MgBeZn3Se5 (Imm2)

MgBeZn3Se5 was modelled from MgCdZn3Se5 (Imm2; itself made from CdZn4Se5 by substitution) by replacing Cd by Be.

We optimised the atoms and lattice with plane-wave HSE06 in VASP, keeping the symmetry. We then ran rSCAN (VASP) on the result. For comparison we relaxed it with r2SCAN (VASP) and the machine-learned potential PET-MAD-S 1.6.

Computing times, on virtual CPUs of a shared Intel Xeon server
Method | k-points | One run
HSE06 (VASP) | 4×4×4 | 18 min on 16 CPUs
r2SCAN (VASP) | 7×7×7 | 3.7 min on 8 CPUs
rSCAN (VASP) | 7×7×7 | 16 min on 4 CPUs
TASK (VASP) | 7×7×7 | 17 min on 2 CPUs
PET-MAD-S 1.6 | n/a | under 1 s on 1 CPU
One run is the wall time to compute the 10-atom cell from scratch, at fixed geometry with those k-points, plus any analysis of its bands, orbitals and charges, which differs between methods. Semilocal runs correct the energies, forces and stresses of HSE06 (VASP) for a coarse k-mesh, and a single run's time leaves them out.

The HSE06 k-mesh is coarse, which can put its gap about 0.05 eV off.

Orthorhombic, Imm2 (No. 44), with a = 3.962 Å, b = 3.962 Å, c = 28.538 Å
Mg 2a (0, 0, 0.6981)
Zn 2a (0, 0, 0.9066), 2a (0, 0, 0.3048), 2a (0, 0, 0.0914)
Se 2b (0, 1/2, 0.2539), 2b (1/2, 0, 0.1424), 2b (0, 1/2, 0.0402), 2b (0, 1/2, 0.4578), 2b (1/2, 0, 0.3557)
Be 2a (0, 0, 0.4990)

Mg has 4 Se at 2.54 Å; Be has 4 Se at 2.30 Å; Zn has 4 Se at 2.46 Å.

At 0 K, PET-MAD-S 1.6 finds no imaginary vibration in a supercell of 40 atoms.

Property | Method and value
Band gap (eV) | HSE06 gives 2.90, r2SCAN gives 2.45, rSCAN gives 2.36
Formation energy (eV/atom) | HSE06 gives −0.962, r2SCAN gives −0.961, PET-MAD-S 1.6 gives −0.982
Volume per atom (Å³) | HSE06 gives 22.40, r2SCAN gives 22.21, PET-MAD-S 1.6 gives 22.21
Bulk modulus (GPa) | PET-MAD-S 1.6 gives 60
Harmonic-mean electron mass (m_e) | r2SCAN gives 0.167
Harmonic-mean hole mass (m_e) | r2SCAN gives 0.39

In HSE06 the gap is direct; the valence edge is mainly Se p; the conduction edge is mainly Se s and Zn s. The hybrid DD-PBE0 in the program VASP has no result, as it needs a permittivity, and no sound one was reached.